Relaxed structures: LiAlO2

Films of LiAlO2 with (11-20) faces were cut to different thicknesses. Each has the bulk's composition, and bare surfaces. Indices refer to the conventional cell of the ordered crystal (R-3m). On the cubic axes of the simpler crystal in which Li and Al aren't told apart, (11-20) is of the type {110}. The in-plane lattice was held at the bulk's, and all atoms relaxed.

The (11-20) surface of LiAlO2 (R-3m), 4.2 Å film, relaxed in PBEsol (VASP):
12
Lattice="4.9985 0 0 -1.5721 4.5938 0 0 0 15.8032" pbc="T T F"
O 1.129 1.08 6.498
O 2.298 3.514 6.498
Li -0.786 2.297 6.553
Al 2.499 0 6.655
Li 0 0 7.902
O 3.286 1.188 7.902
Al 1.713 2.297 7.902
O 0.14 3.406 7.902
Al 2.499 0 9.148
O 1.129 1.08 9.306
Li -0.786 2.297 9.25
O 2.298 3.514 9.306

The (11-20) surface of LiAlO2 (R-3m), 5.6 Å film, relaxed in PBEsol (VASP):
16
Lattice="4.9985 0 0 -1.5721 4.5938 0 0 0 17.2048" pbc="T T F"
O 1.106 1.051 6.474
O 2.32 3.543 6.474
Li -0.786 2.297 6.599
Al 2.499 0 6.76
Al 1.713 2.297 7.693
Li 0 0 7.794
O 3.23 1.193 7.915
O 0.197 3.401 7.915
O 0.983 1.104 9.29
O 2.444 3.489 9.29
Li -0.786 2.297 9.411
Al 2.499 0 9.512
Al 1.713 2.297 10.445
Li 0 0 10.605
O 3.106 1.246 10.731
O 0.32 3.348 10.731

The (11-20) surface of LiAlO2 (R-3m), 7.0 Å film, relaxed in PBEsol (VASP):
20
Lattice="4.9985 0 0 -1.5721 4.5938 0 0 0 18.6065" pbc="T T F"
O 1.113 1.076 6.494
O 2.313 3.518 6.494
Li -0.786 2.297 6.586
Al 2.499 0 6.698
Li 0 0 7.807
Al 1.713 2.297 7.81
O 3.26 1.154 7.904
O 0.166 3.44 7.904
Al 2.499 0 9.303
O 1.059 1.186 9.303
Li -0.786 2.297 9.303
O 2.367 3.408 9.303
O 3.26 1.154 10.703
O 0.166 3.44 10.703
Li 0 0 10.799
Al 1.713 2.297 10.797
Al 2.499 0 11.908
Li -0.786 2.297 12.02
O 1.113 1.076 12.113
O 2.313 3.518 12.113

The (11-20) surface of LiAlO2 (R-3m), 8.4 Å film, relaxed in PBEsol (VASP):
24
Lattice="4.9985 0 0 -1.5721 4.5938 0 0 0 20.0081" pbc="T T F"
O 1.114 1.07 6.486
O 2.313 3.523 6.486
Li -0.786 2.297 6.595
Al 2.499 0 6.722
Li 0 0 7.789
Al 1.713 2.297 7.773
O 3.253 1.158 7.916
O 0.174 3.436 7.916
O 1.027 1.184 9.28
Li -0.786 2.297 9.34
O 2.4 3.41 9.28
Al 2.499 0 9.375
Al 1.713 2.297 10.633
Li 0 0 10.668
O 3.186 1.113 10.728
O 0.241 3.481 10.728
O 0.96 1.139 12.092
O 2.467 3.455 12.092
Al 2.499 0 12.235
Li -0.786 2.297 12.219
Al 1.713 2.297 13.286
Li 0 0 13.413
O 3.099 1.226 13.522
O 0.328 3.367 13.522
